MgIn2SbP (P63mc)

MgIn2SbP was modelled from CaIn2AsP (P63mc; itself made from CaGa2P2 by substitution) by replacing As by Sb, then replacing Ca by Mg.

PBE: plane-wave DFT (VASP), gave the structure
MACE-MPA-0: machine-learned potential, relaxed for itself

Computing times, on virtual CPUs of a shared server
Method | k-points | One run
PBE (VASP) | 8×8×2 | 2.8 min on 1 CPU
LAK (VASP) | 8×8×2 | 18 min on 2 CPUs
MACE-MPA-0 | n/a | under 1 s on 1 CPU
One run is the wall time to compute the 10-atom cell from scratch, at fixed geometry with those k-points, plus any analysis of its bands, orbitals and charges, which differs between methods.

The density of states is a broadened average over interpolated bands, and can be 20% or more from the value at the Fermi level itself. PBE: This metal's shear constants change too much with the k-mesh or smearing to give. The formation energy's elemental references include orthorhombic P.

The crystal is hexagonal (P63mc). Its primitive cell in POSCAR format:
MgIn2SbP
1.0
4.1226 0 0
-2.0613 3.5703 0
0 0 18.2966
P Mg Sb In
2 2 2 4
Direct
0.6667 0.3333 0.4074
0.3333 0.6667 0.9074
0 0 0.9844
0 0 0.4844
0.3333 0.6667 0.5915
0.6667 0.3333 0.0915
0.6667 0.3333 0.8367
0.3333 0.6667 0.1799
0.3333 0.6667 0.3367
0.6667 0.3333 0.6799

Property | PBE | MACE-MPA-0
Formation energy (eV/atom) | −0.163 | −0.173
Volume per atom (Å³) | 26.93 | 26.86
Bulk modulus (GPa) | 43 | 44
Density of states at E_F (states/eV per atom) | 0.22 | n/a
Highest phonon at Γ (cm⁻¹) | 220 | 206

It has no band gap in PBE, and the states at the Fermi level are mainly Sb p, In p and In s.

At 0 K, PBE finds no imaginary vibration at the zone centre.